Crystal record: Li2Mg2CO (R3m)

The starting structure is that of LiMgN (F-43m), with N replaced by equal parts of C and O in one ordered arrangement.

Method
The geometry is from PBEsol (VASP, 520 eV cutoff) under symmetry constraints. Values from the machine-learned potential MACE-MPA-0+D3(BJ) and PBE+D3(BJ) (Quantum ESPRESSO) follow a separate relaxation.

Computing times, on virtual CPUs of a shared server
Method | k-points | One run
PBEsol (VASP) | 8×8×8 | not given
PBE+D3(BJ) (Quantum ESPRESSO) | 8×8×8 | 2.7 min on 1 CPU
r2SCAN (VASP) | 8×8×8 | not given
HSEsol (VASP) | 4×4×4 | not given
MACE-MPA-0+D3(BJ) | n/a | under 1 s on 1 CPU
One run is the wall time to compute the 6-atom cell from scratch, at fixed geometry with those k-points, plus any analysis of its bands, orbitals and charges, which differs between methods.

A machine-learned potential finds that this structure, once disturbed, distorts and gains at least 43 meV per atom. The formation energy's elemental references include diamond-cubic C.

Properties
Property | Method and value
Formation energy (eV/atom) | PBEsol gives −0.633, MACE-MPA-0+D3(BJ) gives −0.808
Volume per atom (Å³) | PBEsol gives 11.30, MACE-MPA-0+D3(BJ) gives 10.93, PBE+D3(BJ) gives 11.00
Bulk modulus (GPa) | PBEsol gives 78, MACE-MPA-0+D3(BJ) gives 92
Shear modulus (GPa) | PBEsol gives 51, MACE-MPA-0+D3(BJ) gives 68
Highest TO phonon at Γ (cm⁻¹) | PBEsol gives 616, MACE-MPA-0+D3(BJ) gives 577

It has no band gap in PBEsol.

Stability
At 0 K, PBEsol finds no imaginary vibration at the zone centre.

Structure
data_Li2Mg2CO
_symmetry_space_group_name_H-M 'R3m'
_symmetry_Int_Tables_number 160
_cell_length_a 3.669
_cell_length_b 3.669
_cell_length_c 17.443
_cell_angle_alpha 90
_cell_angle_beta 90
_cell_angle_gamma 120
loop_
_atom_site_label
_atom_site_fract_x
_atom_site_fract_y
_atom_site_fract_z
Li1 0 0 0.8666
Li2 0 0 0.3813
C1 0 0 0.499
O1 0 0 0.0009
Mg1 0 0 0.6205
Mg2 0 0 0.1318